Relaxed structures: YAgGa

In YAgGa, every Ag atom was replaced by Li, Cu or Au. Each began in the structure of YAgGa, and the atoms and the lattice relaxed within its symmetry.

YAgGa (C2/m), relaxed in r2SCAN (our DFT code):
{"group": "C2/m", "cell": {"a": 10.499, "b": 4.507, "c": 7.187, "beta": 132.15}, "sites": [["Ag", "4i", 0.1733, 0.5, 0.7222], ["Ga", "4i", 0.158, 0.5, 0.1171], ["Y", "4i", 0.0345, 0, 0.2905]]}

YAgGa (C2/m), relaxed in BEEF-vdW (VASP):
{"group": "C2/m", "cell": {"a": 10.572, "b": 4.594, "c": 7.198, "beta": 131.81}, "sites": [["Ag", "4i", 0.1731, 0.5, 0.7202], ["Ga", "4i", 0.159, 0.5, 0.1235], ["Y", "4i", 0.0322, 0, 0.2872]]}

YAgGa (C2/m), relaxed in r2SCAN+rVV10 (our DFT code):
{"group": "C2/m", "cell": {"a": 10.445, "b": 4.489, "c": 7.147, "beta": 132.09}, "sites": [["Ag", "4i", 0.1731, 0.5, 0.723], ["Ga", "4i", 0.158, 0.5, 0.1163], ["Y", "4i", 0.0358, 0, 0.2919]]}

YAgGa (C2/m), relaxed in HSE12s+SOC (our DFT code):
{"group": "C2/m", "cell": {"a": 10.539, "b": 4.54, "c": 7.212, "beta": 131.98}, "sites": [["Ag", "4i", 0.173, 0.5, 0.7226], ["Ga", "4i", 0.1585, 0.5, 0.1187], ["Y", "4i", 0.0341, 0, 0.2889]]}

YLiGa (C2/m), relaxed in PBEsol (our DFT code) (doubtful: two programs disagree under PBEsol):
{"group": "C2/m", "cell": {"a": 9.504, "b": 4.706, "c": 7.159, "beta": 131.09}, "sites": [["Ga", "4i", 0.1736, 0.5, 0.1567], ["Li", "4i", 0.1541, 0.5, 0.7589], ["Y", "4i", 0.0522, 0, 0.2905]]}

YLiGa (C2/m), relaxed in r2SCAN+rVV10 (our DFT code):
{"group": "C2/m", "cell": {"a": 9.439, "b": 4.771, "c": 7.206, "beta": 130.61}, "sites": [["Ga", "4i", 0.1729, 0.5, 0.1612], ["Li", "4i", 0.1518, 0.5, 0.7634], ["Y", "4i", 0.0542, 0, 0.2921]]}

YLiGa (C2/m), relaxed in HSE12s+SOC (our DFT code):
{"group": "C2/m", "cell": {"a": 9.577, "b": 4.782, "c": 7.272, "beta": 130.86}, "sites": [["Ga", "4i", 0.1727, 0.5, 0.1592], ["Li", "4i", 0.1541, 0.5, 0.7621], ["Y", "4i", 0.0534, 0, 0.2923]]}

YCuGa (C2/m), relaxed in PBEsol (our DFT code):
{"group": "C2/m", "cell": {"a": 9.967, "b": 4.272, "c": 6.951, "beta": 132.1}, "sites": [["Cu", "4i", 0.1655, 0.5, 0.7149], ["Ga", "4i", 0.1666, 0.5, 0.1104], ["Y", "4i", 0.0413, 0, 0.2988]]}

YCuGa (C2/m), relaxed in BEEF-vdW (VASP):
{"group": "C2/m", "cell": {"a": 10.162, "b": 4.372, "c": 7.077, "beta": 132.15}, "sites": [["Cu", "4i", 0.1665, 0.5, 0.712], ["Ga", "4i", 0.1664, 0.5, 0.1172], ["Y", "4i", 0.0367, 0, 0.2934]]}

YCuGa (C2/m), relaxed in r2SCAN+rVV10 (our DFT code):
{"group": "C2/m", "cell": {"a": 10.053, "b": 4.286, "c": 6.999, "beta": 132.24}, "sites": [["Cu", "4i", 0.1668, 0.5, 0.7153], ["Ga", "4i", 0.1662, 0.5, 0.1133], ["Y", "4i", 0.0388, 0, 0.2964]]}

YCuGa (C2/m), relaxed in HSE06 (our DFT code):
{"group": "C2/m", "cell": {"a": 10.108, "b": 4.35, "c": 7.065, "beta": 132.11}, "sites": [["Cu", "4i", 0.1675, 0.5, 0.7166], ["Ga", "4i", 0.1653, 0.5, 0.1153], ["Y", "4i", 0.0362, 0, 0.2931]]}

YCuGa (C2/m), relaxed in HSE12s+SOC (our DFT code):
{"group": "C2/m", "cell": {"a": 10.101, "b": 4.38, "c": 7.103, "beta": 132.24}, "sites": [["Cu", "4i", 0.168, 0.5, 0.7178], ["Ga", "4i", 0.1654, 0.5, 0.1178], ["Y", "4i", 0.0352, 0, 0.2914]]}

YAuGa (C2/m), relaxed in r2SCAN (our DFT code):
{"group": "C2/m", "cell": {"a": 10.458, "b": 4.455, "c": 7.14, "beta": 131.9}, "sites": [["Au", "4i", 0.1771, 0.5, 0.717], ["Ga", "4i", 0.1578, 0.5, 0.1048], ["Y", "4i", 0.0377, 0, 0.2977]]}

YAuGa (C2/m), relaxed in PBEsol (our DFT code):
{"group": "C2/m", "cell": {"a": 10.362, "b": 4.429, "c": 7.041, "beta": 131.75}, "sites": [["Au", "4i", 0.1759, 0.5, 0.7168], ["Ga", "4i", 0.1582, 0.5, 0.103], ["Y", "4i", 0.0396, 0, 0.2992]]}

YAuGa (C2/m), relaxed in r2SCAN+rVV10 (our DFT code):
{"group": "C2/m", "cell": {"a": 10.414, "b": 4.438, "c": 7.095, "beta": 131.83}, "sites": [["Au", "4i", 0.1769, 0.5, 0.7173], ["Ga", "4i", 0.1576, 0.5, 0.1041], ["Y", "4i", 0.0386, 0, 0.2986]]}

YAuGa (C2/m), relaxed in HSE12s+SOC (our DFT code):
{"group": "C2/m", "cell": {"a": 10.451, "b": 4.463, "c": 7.131, "beta": 131.73}, "sites": [["Au", "4i", 0.1759, 0.5, 0.7164], ["Ga", "4i", 0.1593, 0.5, 0.1064], ["Y", "4i", 0.037, 0, 0.2962]]}

YCuGa (C2/m), held on the lattice of YAgGa, relaxed in r2SCAN (our DFT code):
{"group": "C2/m", "cell": {"a": 10.499, "b": 4.507, "c": 7.187, "beta": 132.15}, "sites": [["Cu", "4i", 0.1688, 0.5, 0.7129], ["Ga", "4i", 0.1676, 0.5, 0.1219], ["Y", "4i", 0.0282, 0, 0.2853]]}

YCuGa (C2/m), held on the lattice of YAgGa, relaxed in PBEsol (our DFT code):
{"group": "C2/m", "cell": {"a": 10.368, "b": 4.476, "c": 7.086, "beta": 131.98}, "sites": [["Cu", "4i", 0.1674, 0.5, 0.7139], ["Ga", "4i", 0.1682, 0.5, 0.1177], ["Y", "4i", 0.0321, 0, 0.289]]}

YCuGa (C2/m), held on the lattice of YAgGa, relaxed in r2SCAN+rVV10 (our DFT code):
{"group": "C2/m", "cell": {"a": 10.446, "b": 4.489, "c": 7.147, "beta": 132.09}, "sites": [["Cu", "4i", 0.1685, 0.5, 0.7137], ["Ga", "4i", 0.1676, 0.5, 0.1204], ["Y", "4i", 0.03, 0, 0.2871]]}

YCuGa (C2/m), held on the lattice of YAgGa, relaxed in HSE12s+SOC (our DFT code):
{"group": "C2/m", "cell": {"a": 10.538, "b": 4.54, "c": 7.212, "beta": 131.98}, "sites": [["Cu", "4i", 0.1703, 0.5, 0.7148], ["Ga", "4i", 0.1657, 0.5, 0.1245], ["Y", "4i", 0.0263, 0, 0.2823]]}
